Relaxed structures: BaIrAs2

The outermost plane of Ir on both faces of a (001) film of BaIrAs2 was replaced by Co, Ni or Ru. The film has 20 atoms in its cell. They relaxed, at the in-plane lattice that an earlier step gave it.

A (001) film of BaIrAs2, about 11 Å thick (on the ordered crystal's own axes), relaxed in PBEsol:
20
Lattice="8.8498 0.0001 0 -1.1904 4.433 0 0 0 22.0413" pbc="T T F"
As 3.98 1.069 6.47
Ba 5.916 3.965 6.493
As 0.149 2.416 6.647
Ir 2.453 3.035 6.635
Ir 5.138 1.38 8.681
As 7.522 2.02 8.706
Ba 1.728 0.464 8.825
As 3.583 3.338 8.779
As 4.212 1.131 11.021
As 0.246 2.442 11.021
Ir 2.599 3.074 11.021
Ba 6.016 3.992 11.021
Ba 1.728 0.464 13.217
As 7.522 2.02 13.335
As 3.583 3.338 13.263
Ir 5.138 1.38 13.36
As 0.149 2.416 15.395
Ir 2.453 3.035 15.406
Ba 5.916 3.965 15.548
As 3.98 1.069 15.571

A (001) film of BaIrAs2, about 11 Å thick (on the ordered crystal's own axes), relaxed in r2SCAN:
20
Lattice="8.8498 0.0001 0 -1.1904 4.433 0 0 0 22.0413" pbc="T T F"
As 3.993 1.072 6.383
Ba 5.918 3.965 6.351
As 0.14 2.414 6.541
Ir 2.447 3.034 6.585
Ir 5.123 1.376 8.638
As 7.5 2.014 8.612
As 3.571 3.335 8.735
Ba 1.708 0.459 8.779
As 4.235 1.137 11.021
As 0.287 2.453 11.021
Ir 2.632 3.083 11.021
Ba 6.053 4.002 11.021
Ba 1.708 0.459 13.262
As 3.571 3.335 13.306
Ir 5.123 1.376 13.403
As 7.5 2.014 13.429
As 0.14 2.414 15.5
Ir 2.447 3.034 15.456
As 3.993 1.072 15.658
Ba 5.918 3.965 15.69

A (001) film of BaIrAs2, about 11 Å thick (on the ordered crystal's own axes), with Co for the outermost Ir, relaxed in PBEsol:
20
Lattice="8.8498 0.0001 0 -1.1904 4.433 0 0 0 22.1034" pbc="T T F"
As 3.92 1.053 6.531
Ba 5.901 3.961 6.521
As 0.253 2.444 6.732
Co 2.466 3.039 6.773
Ir 5.137 1.38 8.709
As 7.524 2.021 8.716
As 3.548 3.329 8.788
Ba 1.723 0.463 8.882
As 4.227 1.135 11.052
As 0.242 2.441 11.052
Ir 2.6 3.074 11.052
Ba 5.999 3.987 11.052
Ba 1.723 0.463 13.221
As 3.548 3.329 13.315
Ir 5.137 1.38 13.394
As 7.524 2.021 13.388
Co 2.466 3.039 15.33
As 0.253 2.444 15.372
As 3.92 1.053 15.572
Ba 5.901 3.961 15.582

A (001) film of BaIrAs2, about 11 Å thick (on the ordered crystal's own axes), with Co for the outermost Ir, relaxed in r2SCAN:
20
Lattice="8.8498 0.0001 0 -1.1904 4.433 0 0 0 22.1034" pbc="T T F"
As 3.945 1.059 6.427
Ba 5.908 3.963 6.374
As 0.23 2.438 6.628
Co 2.461 3.037 6.718
As 7.496 2.013 8.623
Ir 5.118 1.374 8.661
As 3.534 3.325 8.747
Ba 1.707 0.458 8.828
As 4.252 1.142 11.052
As 0.289 2.454 11.052
Ir 2.635 3.084 11.052
Ba 6.036 3.997 11.052
Ba 1.707 0.458 13.276
Ir 5.118 1.374 13.443
As 3.534 3.325 13.356
As 7.496 2.013 13.481
Co 2.461 3.037 15.385
As 0.23 2.438 15.475
As 3.945 1.059 15.676
Ba 5.908 3.963 15.729

A (001) film of BaIrAs2, about 11 Å thick (on the ordered crystal's own axes), with Ni for the outermost Ir, relaxed in PBEsol:
20
Lattice="8.8498 0.0001 0 -1.1904 4.433 0 0 0 22.1034" pbc="T T F"
As 3.964 1.065 6.548
Ba 5.857 3.949 6.485
As 0.156 2.418 6.74
Ni 2.447 3.033 6.825
Ir 5.16 1.386 8.735
As 7.525 2.021 8.716
Ba 1.73 0.465 8.849
As 3.614 3.347 8.813
As 4.219 1.133 11.052
As 0.258 2.446 11.052
Ir 2.608 3.077 11.052
Ba 6.02 3.993 11.052
Ba 1.73 0.465 13.254
As 3.614 3.347 13.291
Ir 5.16 1.386 13.369
As 7.525 2.021 13.387
Ni 2.447 3.033 15.279
As 0.156 2.418 15.363
As 3.964 1.065 15.555
Ba 5.857 3.949 15.618

A (001) film of BaIrAs2, about 11 Å thick (on the ordered crystal's own axes), with Ni for the outermost Ir, relaxed in r2SCAN:
20
Lattice="8.8498 0.0001 0 -1.1904 4.433 0 0 0 22.1034" pbc="T T F"
Ba 5.861 3.95 6.341
As 3.975 1.067 6.449
As 0.136 2.413 6.636
Ni 2.462 3.037 6.762
As 7.499 2.014 8.614
Ir 5.138 1.38 8.686
Ba 1.709 0.459 8.787
As 3.608 3.345 8.778
As 4.246 1.14 11.052
As 0.299 2.457 11.052
Ir 2.633 3.083 11.052
Ba 6.059 4.003 11.052
Ba 1.709 0.459 13.316
As 3.608 3.345 13.326
Ir 5.138 1.38 13.417
As 7.499 2.014 13.489
Ni 2.462 3.037 15.342
As 0.136 2.413 15.468
As 3.975 1.067 15.654
Ba 5.861 3.95 15.762

A (001) film of BaIrAs2, about 11 Å thick (on the ordered crystal's own axes), with Ru for the outermost Ir, relaxed in PBEsol:
20
Lattice="8.8498 0.0001 0 -1.1904 4.433 0 0 0 22.1034" pbc="T T F"
As 3.991 1.072 6.499
Ba 5.925 3.967 6.51
Ru 2.452 3.035 6.611
As 0.186 2.426 6.682
Ir 5.149 1.383 8.71
As 7.525 2.021 8.728
As 3.511 3.319 8.773
Ba 1.746 0.469 8.874
As 4.223 1.134 11.052
As 0.238 2.44 11.052
Ir 2.596 3.074 11.052
Ba 5.983 3.983 11.052
Ba 1.746 0.469 13.229
As 3.511 3.319 13.33
Ir 5.149 1.383 13.393
As 7.525 2.021 13.375
As 0.186 2.426 15.421
Ru 2.452 3.035 15.492
As 3.991 1.072 15.605
Ba 5.925 3.967 15.594

A (001) film of BaIrAs2, about 11 Å thick (on the ordered crystal's own axes), with Ru for the outermost Ir, relaxed in r2SCAN:
20
Lattice="8.8498 0.0001 0 -1.1904 4.433 0 0 0 22.1034" pbc="T T F"
As 4.011 1.077 6.402
Ba 5.935 3.97 6.372
As 0.174 2.423 6.583
Ru 2.443 3.032 6.553
As 7.501 2.014 8.637
Ir 5.131 1.378 8.661
As 3.497 3.315 8.732
Ba 1.728 0.464 8.834
As 4.245 1.14 11.052
As 0.278 2.451 11.052
Ir 2.63 3.083 11.052
Ba 6.02 3.993 11.052
Ba 1.728 0.464 13.27
Ir 5.131 1.378 13.442
As 3.497 3.315 13.371
As 7.501 2.014 13.466
As 0.174 2.423 15.52
Ru 2.443 3.032 15.55
As 4.011 1.077 15.702
Ba 5.935 3.97 15.731
